Relaxed structures: Y2NBi

In Y2NBi, every N atom was replaced by P or As. Each began in the structure of Y2NBi, and the atoms and the lattice relaxed within its symmetry.

Y2NBi (P4/nmm), relaxed in rMS-RPBEl (VASP):
{"group": "P4/nmm", "origin": 2, "cell": {"a": 4.564, "c": 9.067}, "sites": [["Bi", "2c", 0.25, 0.25, 0.3128], ["N", "2c", 0.25, 0.25, 0.9239], ["Y", "2a", 0.25, 0.75, 0], ["Y", "2c", 0.25, 0.25, 0.6799]]}

Y2NBi (P4/nmm), relaxed in HISS (our DFT code):
{"group": "P4/nmm", "origin": 2, "cell": {"a": 4.531, "c": 9.041}, "sites": [["Bi", "2c", 0.25, 0.25, 0.3136], ["N", "2c", 0.25, 0.25, 0.9235], ["Y", "2a", 0.25, 0.75, 0], ["Y", "2c", 0.25, 0.25, 0.6801]]}

Y2NBi (P4/nmm), relaxed in LDA (CP2K):
{"group": "P4/nmm", "origin": 2, "cell": {"a": 4.459, "c": 8.838}, "sites": [["Bi", "2c", 0.25, 0.25, 0.3119], ["N", "2c", 0.25, 0.25, 0.9228], ["Y", "2a", 0.25, 0.75, 0], ["Y", "2c", 0.25, 0.25, 0.6778]]}

Y2PBi (P4/nmm), unstable to distortion according to a learned potential, relaxed in PBEsol (our DFT code):
{"group": "P4/nmm", "origin": 2, "cell": {"a": 4.929, "c": 9.622}, "sites": [["Bi", "2c", 0.25, 0.25, 0.3063], ["P", "2c", 0.25, 0.25, 0.898], ["Y", "2a", 0.25, 0.75, 0], ["Y", "2c", 0.25, 0.25, 0.6273]]}

Y2PBi (P4/nmm), unstable to distortion according to a learned potential, relaxed in rMS-RPBEl (VASP):
{"group": "P4/nmm", "origin": 2, "cell": {"a": 5.006, "c": 9.836}, "sites": [["Bi", "2c", 0.25, 0.25, 0.3108], ["P", "2c", 0.25, 0.25, 0.8989], ["Y", "2a", 0.25, 0.75, 0], ["Y", "2c", 0.25, 0.25, 0.6287]]}

Y2PBi (P4/nmm), unstable to distortion according to a learned potential, relaxed in HSE06 (our DFT code):
{"group": "P4/nmm", "origin": 2, "cell": {"a": 4.978, "c": 9.818}, "sites": [["Bi", "2c", 0.25, 0.25, 0.3127], ["P", "2c", 0.25, 0.25, 0.8993], ["Y", "2a", 0.25, 0.75, 0], ["Y", "2c", 0.25, 0.25, 0.6295]]}

Y2PBi (P4/nmm), unstable to distortion according to a learned potential, relaxed in LDA (CP2K):
{"group": "P4/nmm", "origin": 2, "cell": {"a": 4.875, "c": 9.542}, "sites": [["Bi", "2c", 0.25, 0.25, 0.3077], ["P", "2c", 0.25, 0.25, 0.8972], ["Y", "2a", 0.25, 0.75, 0], ["Y", "2c", 0.25, 0.25, 0.6269]]}

Y2AsBi (P4/nmm), unstable to distortion according to a learned potential, relaxed in PBEsol (our DFT code):
{"group": "P4/nmm", "origin": 2, "cell": {"a": 4.976, "c": 9.888}, "sites": [["As", "2c", 0.25, 0.25, 0.8866], ["Bi", "2c", 0.25, 0.25, 0.3057], ["Y", "2a", 0.25, 0.75, 0], ["Y", "2c", 0.25, 0.25, 0.6147]]}

Y2AsBi (P4/nmm), unstable to distortion according to a learned potential, relaxed in rMS-RPBEl (VASP):
{"group": "P4/nmm", "origin": 2, "cell": {"a": 5.066, "c": 10.058}, "sites": [["As", "2c", 0.25, 0.25, 0.8899], ["Bi", "2c", 0.25, 0.25, 0.3099], ["Y", "2a", 0.25, 0.75, 0], ["Y", "2c", 0.25, 0.25, 0.6175]]}

Y2AsBi (P4/nmm), unstable to distortion according to a learned potential, relaxed in r2SCAN+SOC (our DFT code):
{"group": "P4/nmm", "origin": 2, "cell": {"a": 5.036, "c": 10.174}, "sites": [["As", "2c", 0.25, 0.25, 0.8911], ["Bi", "2c", 0.25, 0.25, 0.3196], ["Y", "2a", 0.25, 0.75, 0], ["Y", "2c", 0.25, 0.25, 0.622]]}

Y2AsBi (P4/nmm), unstable to distortion according to a learned potential, relaxed in HSE06 (our DFT code):
{"group": "P4/nmm", "origin": 2, "cell": {"a": 5.039, "c": 10.069}, "sites": [["As", "2c", 0.25, 0.25, 0.8899], ["Bi", "2c", 0.25, 0.25, 0.3126], ["Y", "2a", 0.25, 0.75, 0], ["Y", "2c", 0.25, 0.25, 0.618]]}

Y2AsBi (P4/nmm), unstable to distortion according to a learned potential, relaxed in HISS (our DFT code):
{"group": "P4/nmm", "origin": 2, "cell": {"a": 5.044, "c": 10.106}, "sites": [["As", "2c", 0.25, 0.25, 0.8917], ["Bi", "2c", 0.25, 0.25, 0.3161], ["Y", "2a", 0.25, 0.75, 0], ["Y", "2c", 0.25, 0.25, 0.62]]}

Y2AsBi (P4/nmm), unstable to distortion according to a learned potential, relaxed in LDA (CP2K):
{"group": "P4/nmm", "origin": 2, "cell": {"a": 4.916, "c": 9.812}, "sites": [["As", "2c", 0.25, 0.25, 0.8862], ["Bi", "2c", 0.25, 0.25, 0.3078], ["Y", "2a", 0.25, 0.75, 0], ["Y", "2c", 0.25, 0.25, 0.6149]]}
